Relaxed structures: Pt4S3Se5

One point defect at a time was put into a sheet of Pt4S3Se5: S vacancy (site 2 of 3); Se vacancy (site 3 of 5). The perfect cell has 36 atoms. Its lattice was held, and the atoms relaxed.

A sheet of Pt4S3Se5, relaxed in HSE06 (our DFT code):
36
Lattice="10.8689 0 0 0 12.5569 0 0 0 15.8635" pbc="T T F"
Se 0 7.312 6.518
Se 3.623 7.312 6.518
Se 7.246 7.312 6.518
Se 0 1.044 6.648
Se 3.623 1.044 6.648
Se 7.246 1.044 6.648
S 1.811 4.193 6.773
S 5.434 4.193 6.773
S 9.057 4.193 6.773
S 1.811 10.475 6.76
S 5.434 10.475 6.76
S 9.057 10.475 6.76
Pt 1.811 6.29 7.896
Pt 5.434 6.29 7.896
Pt 9.057 6.29 7.896
Pt 0 9.406 7.898
Pt 3.623 9.406 7.898
Pt 7.246 9.406 7.898
Pt 0 3.173 7.969
Pt 3.623 3.173 7.969
Pt 7.246 3.173 7.969
Pt 1.811 12.523 7.981
Pt 5.434 12.523 7.981
Pt 9.057 12.523 7.981
S 1.811 8.359 9.043
S 5.434 8.359 9.043
S 9.057 8.359 9.043
Se 1.811 2.091 9.271
Se 5.434 2.091 9.271
Se 9.057 2.091 9.271
Se 0 5.294 9.284
Se 3.623 5.294 9.284
Se 7.246 5.294 9.284
Se 0 11.459 9.316
Se 3.623 11.459 9.316
Se 7.246 11.459 9.316

A sheet of Pt4S3Se5, relaxed in rev-vdW-DF2 (CP2K):
36
Lattice="10.9498 0 0 0 12.6449 0 0 0 15.8635" pbc="T T F"
Se 0 7.362 6.461
Se 3.65 7.362 6.461
Se 7.3 7.362 6.461
Se 0 1.051 6.615
Se 3.65 1.051 6.615
Se 7.3 1.051 6.615
S 1.825 4.219 6.747
S 5.475 4.219 6.747
S 9.125 4.219 6.747
S 1.825 10.555 6.729
S 5.475 10.555 6.729
S 9.125 10.555 6.729
Pt 1.825 6.335 7.886
Pt 5.475 6.335 7.886
Pt 9.125 6.335 7.886
Pt 0 9.471 7.889
Pt 3.65 9.471 7.889
Pt 7.3 9.471 7.889
Pt 0 3.2 7.972
Pt 3.65 3.2 7.972
Pt 7.3 3.2 7.972
Pt 1.825 12.606 7.988
Pt 5.475 12.606 7.988
Pt 9.125 12.606 7.988
S 1.825 8.415 9.06
S 5.475 8.415 9.06
S 9.125 8.415 9.06
Se 1.825 2.106 9.323
Se 5.475 2.106 9.323
Se 9.125 2.106 9.323
Se 0 5.341 9.324
Se 3.65 5.341 9.324
Se 7.3 5.341 9.324
Se 0 11.53 9.364
Se 3.65 11.53 9.364
Se 7.3 11.53 9.364

A neutral S vacancy (site 2 of 3) in a sheet of Pt4S3Se5, 36-atom cell, relaxed in HSE06 (our DFT code):
35
Lattice="10.8689 0 0 0 12.5569 0 0 0 15.8635" pbc="T T F"
Se 0.007 7.329 6.491
Se 3.616 7.329 6.491
Se 7.246 7.321 6.499
Se 0 1.045 6.676
Se 3.623 1.045 6.676
Se 7.246 1.023 6.683
S 1.811 4.215 6.794
S 5.432 4.186 6.774
S 9.06 4.186 6.774
S 1.811 10.439 6.775
S 5.438 10.48 6.783
S 9.054 10.48 6.783
Pt 1.811 6.361 7.838
Pt 5.431 6.295 7.87
Pt 9.061 6.295 7.87
Pt 0.022 9.375 7.859
Pt 3.601 9.375 7.859
Pt 7.246 9.405 7.901
Pt 0.011 3.196 7.984
Pt 3.612 3.196 7.984
Pt 7.246 3.168 7.978
Pt 1.811 12.505 7.992
Pt 5.423 12.503 8.013
Pt 9.069 12.503 8.013
S 5.414 8.348 9.026
S 9.078 8.348 9.026
Se 1.811 2.091 9.287
Se 5.421 2.094 9.278
Se 9.071 2.094 9.278
Se 7.246 5.302 9.265
Se 0.024 5.361 9.264
Se 3.599 5.361 9.264
Se 0.031 11.403 9.325
Se 3.592 11.403 9.325
Se 7.246 11.444 9.346

A neutral S vacancy (site 2 of 3) in a sheet of Pt4S3Se5, 36-atom cell, relaxed in PBEsol (our DFT code):
35
Lattice="10.8962 0 0 0 12.5862 0 0 0 15.8635" pbc="T T F"
Se 0.009 7.347 6.492
Se 3.623 7.347 6.492
Se 7.264 7.336 6.501
Se 0.001 1.047 6.686
Se 3.631 1.047 6.686
Se 7.264 1.028 6.694
S 1.816 4.221 6.807
S 5.445 4.195 6.786
S 9.083 4.195 6.786
S 1.816 10.459 6.788
S 5.456 10.508 6.796
S 9.073 10.508 6.796
Pt 1.816 6.381 7.834
Pt 5.445 6.309 7.866
Pt 9.083 6.309 7.866
Pt 0.025 9.394 7.856
Pt 3.608 9.394 7.856
Pt 7.264 9.429 7.896
Pt 0.014 3.206 7.983
Pt 3.618 3.206 7.983
Pt 7.264 3.177 7.98
Pt 1.816 12.533 7.993
Pt 5.436 12.529 8.014
Pt 9.092 12.529 8.014
S 5.425 8.367 9.009
S 9.104 8.367 9.009
Se 1.816 2.095 9.282
Se 5.433 2.098 9.273
Se 9.095 2.098 9.273
Se 7.264 5.317 9.26
Se 0.028 5.379 9.255
Se 3.604 5.379 9.255
Se 0.031 11.424 9.318
Se 3.601 11.424 9.318
Se 7.264 11.47 9.342

A neutral S vacancy (site 2 of 3) in a sheet of Pt4S3Se5, 36-atom cell, relaxed in r2SCAN (our DFT code):
35
Lattice="10.9073 0 0 0 12.5956 0 0 0 15.8635" pbc="T T F"
Se 7.272 7.34 6.485
Se 0.011 7.353 6.483
Se 3.624 7.353 6.483
Se 0.002 1.044 6.661
Se 3.634 1.044 6.661
Se 7.272 1.031 6.666
S 1.818 4.217 6.779
S 5.45 4.2 6.761
S 9.093 4.2 6.761
S 1.818 10.465 6.77
S 5.464 10.519 6.765
S 9.079 10.519 6.765
Pt 1.818 6.375 7.838
Pt 5.451 6.314 7.872
Pt 9.092 6.314 7.872
Pt 0.019 9.406 7.859
Pt 3.616 9.406 7.859
Pt 7.272 9.437 7.897
Pt 0.013 3.204 7.983
Pt 3.623 3.204 7.983
Pt 7.272 3.179 7.98
Pt 1.818 12.543 7.994
Pt 5.443 12.542 8.01
Pt 9.1 12.542 8.01
S 5.435 8.375 9.039
S 9.108 8.375 9.039
Se 1.818 2.098 9.303
Se 5.44 2.1 9.294
Se 9.103 2.1 9.294
Se 7.272 5.319 9.282
Se 0.024 5.376 9.279
Se 3.612 5.376 9.279
Se 0.027 11.439 9.339
Se 3.609 11.439 9.339
Se 7.272 11.481 9.359

A neutral S vacancy (site 2 of 3) in a sheet of Pt4S3Se5, 36-atom cell, relaxed in rev-vdW-DF2 (CP2K):
35
Lattice="10.9498 0 0 0 12.6449 0 0 0 15.8635" pbc="T T F"
Se 0.004 7.377 6.433
Se 3.646 7.377 6.433
Se 7.3 7.365 6.438
Se 7.3 1.034 6.648
Se 0.003 1.053 6.645
Se 3.647 1.053 6.645
S 1.825 10.515 6.749
S 5.482 10.565 6.746
S 9.118 10.565 6.746
S 1.825 4.24 6.776
S 5.472 4.211 6.752
S 9.128 4.211 6.752
Pt 1.825 6.423 7.833
Pt 0.025 9.434 7.849
Pt 3.625 9.434 7.849
Pt 5.474 6.338 7.861
Pt 9.125 6.338 7.861
Pt 7.3 9.471 7.883
Pt 0.013 3.226 7.993
Pt 3.637 3.226 7.993
Pt 7.3 3.193 7.985
Pt 1.825 12.589 8.002
Pt 5.462 12.583 8.017
Pt 9.137 12.583 8.017
S 5.457 8.405 9.039
S 9.143 8.405 9.039
Se 1.825 2.107 9.344
Se 5.461 2.106 9.331
Se 9.139 2.106 9.331
Se 7.3 5.349 9.31
Se 0.026 5.417 9.307
Se 3.624 5.417 9.307
Se 0.029 11.467 9.371
Se 3.621 11.467 9.371
Se 7.3 11.512 9.389

A neutral Se vacancy (site 3 of 5) in a sheet of Pt4S3Se5, 36-atom cell, relaxed in HSE06 (our DFT code):
35
Lattice="10.8689 0 0 0 12.5569 0 0 0 15.8635" pbc="T T F"
Se 0 7.308 6.51
Se 3.608 7.313 6.518
Se 7.261 7.313 6.518
Se 3.558 1.049 6.656
Se 7.311 1.049 6.656
S 5.434 10.485 6.723
S 1.791 4.146 6.785
S 9.078 4.146 6.785
S 5.434 4.184 6.779
S 1.772 10.52 6.763
S 9.096 10.52 6.763
Pt 1.803 6.271 7.892
Pt 5.434 6.292 7.884
Pt 9.066 6.271 7.892
Pt 0 9.408 7.901
Pt 3.613 9.428 7.872
Pt 7.256 9.428 7.872
Pt 5.434 12.533 7.947
Pt 0 3.129 8.02
Pt 3.614 3.165 7.983
Pt 7.255 3.165 7.983
Pt 1.75 12.544 8.026
Pt 9.119 12.544 8.026
S 1.817 8.356 9.027
S 5.434 8.377 9.008
S 9.052 8.356 9.027
Se 1.799 2.083 9.297
Se 5.434 2.08 9.266
Se 9.07 2.083 9.297
Se 0 5.281 9.271
Se 3.627 5.296 9.279
Se 7.242 5.296 9.279
Se 0 11.452 9.345
Se 3.631 11.473 9.282
Se 7.237 11.473 9.282

A neutral Se vacancy (site 3 of 5) in a sheet of Pt4S3Se5, 36-atom cell, relaxed in PBEsol (our DFT code):
35
Lattice="10.8962 0 0 0 12.5862 0 0 0 15.8635" pbc="T T F"
Se 0 7.322 6.513
Se 3.616 7.328 6.521
Se 7.28 7.328 6.521
Se 3.564 1.05 6.666
Se 7.332 1.05 6.666
S 5.448 10.512 6.732
S 1.793 4.153 6.799
S 5.448 4.191 6.791
S 9.103 4.153 6.799
S 1.777 10.55 6.775
S 9.12 10.55 6.775
Pt 1.805 6.285 7.892
Pt 5.448 6.306 7.881
Pt 9.091 6.285 7.892
Pt 0 9.43 7.899
Pt 3.622 9.452 7.871
Pt 7.274 9.452 7.871
Pt 5.448 12.562 7.948
Pt 0 3.135 8.022
Pt 3.623 3.173 7.985
Pt 7.273 3.173 7.985
Pt 1.752 12.574 8.026
Pt 9.144 12.574 8.026
S 1.821 8.377 9.012
S 5.448 8.393 8.991
S 9.075 8.377 9.012
Se 1.801 2.084 9.292
Se 5.448 2.086 9.262
Se 9.095 2.084 9.292
Se 0 5.3 9.266
Se 3.636 5.308 9.273
Se 7.26 5.308 9.273
Se 0 11.48 9.34
Se 3.644 11.5 9.274
Se 7.252 11.5 9.274

A neutral Se vacancy (site 3 of 5) in a sheet of Pt4S3Se5, 36-atom cell, relaxed in r2SCAN (our DFT code):
35
Lattice="10.9073 0 0 0 12.5956 0 0 0 15.8635" pbc="T T F"
Se 0 7.329 6.495
Se 3.621 7.334 6.502
Se 7.286 7.334 6.502
Se 3.573 1.05 6.641
Se 7.335 1.05 6.641
S 5.454 10.518 6.709
S 1.78 10.553 6.748
S 9.127 10.553 6.748
S 1.797 4.16 6.771
S 5.454 4.196 6.764
S 9.11 4.16 6.771
Pt 1.808 6.292 7.893
Pt 5.454 6.31 7.883
Pt 9.099 6.292 7.893
Pt 0 9.438 7.9
Pt 3.627 9.457 7.874
Pt 7.281 9.457 7.874
Pt 5.454 12.57 7.95
Pt 0 3.144 8.021
Pt 3.627 3.174 7.982
Pt 7.28 3.174 7.982
Pt 1.762 12.581 8.024
Pt 9.145 12.581 8.024
S 1.823 8.384 9.042
S 5.454 8.398 9.023
S 9.085 8.384 9.042
Se 1.802 2.086 9.306
Se 5.454 2.088 9.282
Se 9.106 2.086 9.306
Se 0 5.309 9.288
Se 3.639 5.311 9.293
Se 7.268 5.311 9.293
Se 3.65 11.504 9.299
Se 7.258 11.504 9.299
Se 0 11.494 9.353

A neutral Se vacancy (site 3 of 5) in a sheet of Pt4S3Se5, 36-atom cell, relaxed in rev-vdW-DF2 (CP2K):
35
Lattice="10.9498 0 0 0 12.6449 0 0 0 15.8635" pbc="T T F"
Se 0 7.354 6.456
Se 3.633 7.36 6.462
Se 7.317 7.36 6.462
Se 3.58 1.056 6.619
Se 7.37 1.056 6.619
S 1.782 10.601 6.731
S 5.475 10.566 6.689
S 9.168 10.601 6.731
S 1.804 4.171 6.759
S 5.475 4.209 6.753
S 9.146 4.171 6.759
Pt 1.815 6.313 7.886
Pt 5.475 6.336 7.874
Pt 9.135 6.313 7.886
Pt 0 9.47 7.894
Pt 3.639 9.495 7.862
Pt 7.31 9.495 7.862
Pt 5.475 12.619 7.948
Pt 0 3.15 8.018
Pt 3.643 3.192 7.986
Pt 7.307 3.192 7.986
Pt 1.753 12.632 8.023
Pt 9.197 12.632 8.023
S 1.832 8.413 9.046
S 5.475 8.431 9.023
S 9.118 8.413 9.046
Se 1.812 2.097 9.345
Se 5.475 2.095 9.317
Se 9.137 2.097 9.345
Se 0 5.334 9.317
Se 3.656 5.341 9.322
Se 7.294 5.341 9.322
Se 3.659 11.546 9.325
Se 7.29 11.546 9.325
Se 0 11.522 9.393
